Relaxed structures: Ga4Al2N3P3

In Ga4Al2N3P3, every N atom was replaced by As or Sb. Each began in the structure of Ga4Al2N3P3, and the atoms and the lattice relaxed within its symmetry.

Ga4Al2N3P3 (P3m1), relaxed in r2SCAN:
{"group": "P3m1", "cell": {"a": 3.489, "c": 17.303}, "sites": [["Al", "1a", 0, 0, 0.4788], ["Al", "1c", "2/3", "1/3", 0.005], ["Ga", "1a", 0, 0, 0.145], ["Ga", "1a", 0, 0, 0.8636], ["Ga", "1c", "2/3", "1/3", 0.338], ["Ga", "1c", "2/3", "1/3", 0.6722], ["N", "1a", 0, 0, 0.9775], ["N", "1c", "2/3", "1/3", 0.1136], ["N", "1c", "2/3", "1/3", 0.4521], ["P", "1a", 0, 0, 0.2815], ["P", "1a", 0, 0, 0.6158], ["P", "1c", "2/3", "1/3", 0.8069]]}

Ga4Al2N3P3 (P3m1), relaxed in HISS:
{"group": "P3m1", "cell": {"a": 3.473, "c": 17.176}, "sites": [["Al", "1a", 0, 0, 0.4794], ["Al", "1c", "2/3", "1/3", 0.005], ["Ga", "1a", 0, 0, 0.1449], ["Ga", "1a", 0, 0, 0.8637], ["Ga", "1c", "2/3", "1/3", 0.3377], ["Ga", "1c", "2/3", "1/3", 0.6719], ["N", "1a", 0, 0, 0.9776], ["N", "1c", "2/3", "1/3", 0.1137], ["N", "1c", "2/3", "1/3", 0.4515], ["P", "1a", 0, 0, 0.2811], ["P", "1a", 0, 0, 0.6162], ["P", "1c", "2/3", "1/3", 0.8074]]}

Ga4Al2As3P3 (P3m1), relaxed in r2SCAN:
{"group": "P3m1", "cell": {"a": 3.921, "c": 19.414}, "sites": [["Al", "1a", 0, 0, 0.5037], ["Al", "1c", "2/3", "1/3", 0.9992], ["As", "1a", 0, 0, 0.955], ["As", "1c", "2/3", "1/3", 0.126], ["As", "1c", "2/3", "1/3", 0.4592], ["Ga", "1a", 0, 0, 0.1711], ["Ga", "1a", 0, 0, 0.8283], ["Ga", "1c", "2/3", "1/3", 0.3327], ["Ga", "1c", "2/3", "1/3", 0.6664], ["P", "1a", 0, 0, 0.2932], ["P", "1a", 0, 0, 0.6263], ["P", "1c", "2/3", "1/3", 0.7888]]}

Ga4Al2As3P3 (P3m1), relaxed in PBEsol:
{"group": "P3m1", "cell": {"a": 3.914, "c": 19.381}, "sites": [["Al", "1a", 0, 0, 0.5039], ["Al", "1c", "2/3", "1/3", 0.9992], ["As", "1a", 0, 0, 0.9546], ["As", "1c", "2/3", "1/3", 0.1262], ["As", "1c", "2/3", "1/3", 0.4591], ["Ga", "1a", 0, 0, 0.1713], ["Ga", "1a", 0, 0, 0.828], ["Ga", "1c", "2/3", "1/3", 0.3326], ["Ga", "1c", "2/3", "1/3", 0.6664], ["P", "1a", 0, 0, 0.2934], ["P", "1a", 0, 0, 0.6266], ["P", "1c", "2/3", "1/3", 0.7888]]}

Ga4Al2As3P3 (P3m1), relaxed in HISS:
{"group": "P3m1", "cell": {"a": 3.906, "c": 19.327}, "sites": [["Al", "1a", 0, 0, 0.5037], ["Al", "1c", "2/3", "1/3", 0.9992], ["As", "1a", 0, 0, 0.9549], ["As", "1c", "2/3", "1/3", 0.1262], ["As", "1c", "2/3", "1/3", 0.4592], ["Ga", "1a", 0, 0, 0.1711], ["Ga", "1a", 0, 0, 0.8282], ["Ga", "1c", "2/3", "1/3", 0.3325], ["Ga", "1c", "2/3", "1/3", 0.6664], ["P", "1a", 0, 0, 0.2932], ["P", "1a", 0, 0, 0.6265], ["P", "1c", "2/3", "1/3", 0.7888]]}

Ga4Al2As3P3 (P3m1), relaxed in HSE06:
{"group": "P3m1", "cell": {"a": 3.931, "c": 19.429}, "sites": [["Al", "1a", 0, 0, 0.5038], ["Al", "1c", "2/3", "1/3", 0.9992], ["As", "1a", 0, 0, 0.9551], ["As", "1c", "2/3", "1/3", 0.126], ["As", "1c", "2/3", "1/3", 0.4595], ["Ga", "1a", 0, 0, 0.171], ["Ga", "1a", 0, 0, 0.8282], ["Ga", "1c", "2/3", "1/3", 0.3326], ["Ga", "1c", "2/3", "1/3", 0.6662], ["P", "1a", 0, 0, 0.2933], ["P", "1a", 0, 0, 0.6263], ["P", "1c", "2/3", "1/3", 0.7888]]}

Ga4Al2Sb3P3 (P3m1), relaxed in PBEsol:
{"group": "P3m1", "cell": {"a": 4.078, "c": 20.303}, "sites": [["Al", "1a", 0, 0, 0.5131], ["Al", "1c", "2/3", "1/3", 0.9984], ["Ga", "1a", 0, 0, 0.1804], ["Ga", "1a", 0, 0, 0.8162], ["Ga", "1c", "2/3", "1/3", 0.3311], ["Ga", "1c", "2/3", "1/3", 0.665], ["P", "1a", 0, 0, 0.2966], ["P", "1a", 0, 0, 0.63], ["P", "1c", "2/3", "1/3", 0.7824], ["Sb", "1a", 0, 0, 0.9466], ["Sb", "1c", "2/3", "1/3", 0.1291], ["Sb", "1c", "2/3", "1/3", 0.4609]]}

Ga4Al2Sb3P3 (P3m1), relaxed in HISS:
{"group": "P3m1", "cell": {"a": 4.069, "c": 20.263}, "sites": [["Al", "1a", 0, 0, 0.5124], ["Al", "1c", "2/3", "1/3", 0.9987], ["Ga", "1a", 0, 0, 0.1793], ["Ga", "1a", 0, 0, 0.8177], ["Ga", "1c", "2/3", "1/3", 0.331], ["Ga", "1c", "2/3", "1/3", 0.6653], ["P", "1a", 0, 0, 0.2957], ["P", "1a", 0, 0, 0.6294], ["P", "1c", "2/3", "1/3", 0.7824], ["Sb", "1a", 0, 0, 0.9477], ["Sb", "1c", "2/3", "1/3", 0.1293], ["Sb", "1c", "2/3", "1/3", 0.461]]}

Ga4Al2Sb3P3 (P3m1), relaxed in HSE06:
{"group": "P3m1", "cell": {"a": 4.095, "c": 20.353}, "sites": [["Al", "1a", 0, 0, 0.5125], ["Al", "1c", "2/3", "1/3", 0.9986], ["Ga", "1a", 0, 0, 0.179], ["Ga", "1a", 0, 0, 0.8177], ["Ga", "1c", "2/3", "1/3", 0.3312], ["Ga", "1c", "2/3", "1/3", 0.6651], ["P", "1a", 0, 0, 0.2957], ["P", "1a", 0, 0, 0.6294], ["P", "1c", "2/3", "1/3", 0.7824], ["Sb", "1a", 0, 0, 0.948], ["Sb", "1c", "2/3", "1/3", 0.129], ["Sb", "1c", "2/3", "1/3", 0.4614]]}
